Relaxed structures: SnGe3Se2Te2

A uniaxial stress strained SnGe3Se2Te2 along [1-100]. Positive strain is tensile. Indices refer to the conventional cell of the ordered crystal (R3m). The atoms and the rest of the lattice relaxed, so that the only stress is the imposed one.

SnGe3Se2Te2 (R3m), relaxed in r2SCAN+rVV10 (VASP):
{"group": "R3m", "cell": {"a": 4.121, "c": 42.691}, "sites": [["Ge", "3a", 0, 0, 0.0042], ["Ge", "3a", 0, 0, 0.4986], ["Ge", "3a", 0, 0, 0.7469], ["Se", "3a", 0, 0, 0.3669], ["Se", "3a", 0, 0, 0.6242], ["Sn", "3a", 0, 0, 0.256], ["Te", "3a", 0, 0, 0.1153], ["Te", "3a", 0, 0, 0.8669]]}

SnGe3Se2Te2 (R3m), -0.75% uniaxial strain along [1-100], relaxed in r2SCAN+rVV10 (VASP):
{"group": "Cm", "cell": {"a": 7.086, "b": 4.131, "c": 14.455, "beta": 99.07}, "sites": [["Ge", "2a", 0.0012, 0.5, 0.5041], ["Ge", "2a", 0.2526, 0, 0.7593], ["Ge", "2a", 0.4945, 0.5, 0.9872], ["Se", "2a", 0.1336, 0.5, 0.8993], ["Se", "2a", 0.3764, 0, 0.1275], ["Sn", "2a", 0.2435, 0.5, 0.2319], ["Te", "2a", 0.1339, 0, 0.3995], ["Te", "2a", 0.3853, 0.5, 0.6542]]}

SnGe3Se2Te2 (R3m), -0.75% uniaxial strain along [1-100], relaxed in rev-vdW-DF2 (VASP):
{"group": "Cm", "cell": {"a": 7.149, "b": 4.167, "c": 14.355, "beta": 99.27}, "sites": [["Ge", "2a", 0.0048, 0, 0.0111], ["Ge", "2a", 0.2462, 0.5, 0.238], ["Ge", "2a", 0.4981, 0, 0.494], ["Se", "2a", 0.1248, 0.5, 0.8753], ["Se", "2a", 0.3672, 0, 0.1026], ["Sn", "2a", 0.2562, 0, 0.7672], ["Te", "2a", 0.115, 0, 0.3467], ["Te", "2a", 0.3668, 0.5, 0.6021]]}

SnGe3Se2Te2 (R3m), -1.5% uniaxial strain along [1-100], relaxed in r2SCAN+rVV10 (VASP):
{"group": "Cm", "cell": {"a": 7.033, "b": 4.139, "c": 14.498, "beta": 98.67}, "sites": [["Ge", "2a", 0.0062, 0, 0.0128], ["Ge", "2a", 0.2478, 0.5, 0.2409], ["Ge", "2a", 0.4989, 0, 0.4959], ["Se", "2a", 0.1233, 0.5, 0.8724], ["Se", "2a", 0.366, 0, 0.1006], ["Sn", "2a", 0.2569, 0, 0.7682], ["Te", "2a", 0.1144, 0, 0.3458], ["Te", "2a", 0.3655, 0.5, 0.6003]]}

SnGe3Se2Te2 (R3m), -1.5% uniaxial strain along [1-100], relaxed in rev-vdW-DF2 (VASP):
{"group": "Cm", "cell": {"a": 7.095, "b": 4.175, "c": 14.387, "beta": 98.89}, "sites": [["Ge", "2a", 0.0018, 0.5, 0.5059], ["Ge", "2a", 0.2537, 0, 0.7619], ["Ge", "2a", 0.4946, 0.5, 0.9889], ["Se", "2a", 0.1331, 0.5, 0.8974], ["Se", "2a", 0.3753, 0, 0.1247], ["Sn", "2a", 0.2433, 0.5, 0.2328], ["Te", "2a", 0.1337, 0, 0.3981], ["Te", "2a", 0.3854, 0.5, 0.6534]]}

SnGe3Se2Te2 (R3m), -2.25% uniaxial strain along [1-100], relaxed in r2SCAN+rVV10 (VASP):
{"group": "Cm", "cell": {"a": 6.979, "b": 4.148, "c": 14.536, "beta": 98.26}, "sites": [["Ge", "2a", 0.0013, 0.5, 0.5039], ["Ge", "2a", 0.2522, 0, 0.7589], ["Ge", "2a", 0.4928, 0.5, 0.9873], ["Se", "2a", 0.134, 0.5, 0.8995], ["Se", "2a", 0.3767, 0, 0.1276], ["Sn", "2a", 0.2426, 0.5, 0.2317], ["Te", "2a", 0.1353, 0, 0.3998], ["Te", "2a", 0.3861, 0.5, 0.6542]]}

SnGe3Se2Te2 (R3m), -2.25% uniaxial strain along [1-100], relaxed in rev-vdW-DF2 (VASP):
{"group": "Cm", "cell": {"a": 7.041, "b": 4.183, "c": 14.42, "beta": 98.5}, "sites": [["Ge", "2a", 0.0018, 0.5, 0.5059], ["Ge", "2a", 0.2537, 0, 0.7618], ["Ge", "2a", 0.4941, 0.5, 0.9888], ["Se", "2a", 0.1333, 0.5, 0.8974], ["Se", "2a", 0.3753, 0, 0.1247], ["Sn", "2a", 0.2429, 0.5, 0.2327], ["Te", "2a", 0.1341, 0, 0.3982], ["Te", "2a", 0.3858, 0.5, 0.6534]]}

SnGe3Se2Te2 (R3m), -2.25% uniaxial strain along [1-100], other dimensions held, relaxed in r2SCAN+rVV10 (VASP):
{"group": "Cm", "cell": {"a": 6.979, "b": 4.122, "c": 14.421, "beta": 99.28}, "sites": [["Ge", "2a", 0.0029, 0.5, 0.5048], ["Ge", "2a", 0.2557, 0, 0.76], ["Ge", "2a", 0.4959, 0.5, 0.9878], ["Se", "2a", 0.1322, 0.5, 0.8987], ["Se", "2a", 0.3733, 0, 0.1265], ["Sn", "2a", 0.2431, 0.5, 0.2323], ["Te", "2a", 0.1327, 0, 0.3991], ["Te", "2a", 0.3851, 0.5, 0.6538]]}

SnGe3Se2Te2 (R3m), -2.25% uniaxial strain along [1-100], other dimensions held, relaxed in rev-vdW-DF2 (VASP):
{"group": "Cm", "cell": {"a": 7.041, "b": 4.159, "c": 14.316, "beta": 99.44}, "sites": [["Ge", "2a", 0.0034, 0.5, 0.5066], ["Ge", "2a", 0.2567, 0, 0.7627], ["Ge", "2a", 0.4968, 0.5, 0.9895], ["Se", "2a", 0.1315, 0.5, 0.8968], ["Se", "2a", 0.3726, 0, 0.1237], ["Sn", "2a", 0.2438, 0.5, 0.2334], ["Te", "2a", 0.1318, 0, 0.3974], ["Te", "2a", 0.3844, 0.5, 0.6529]]}
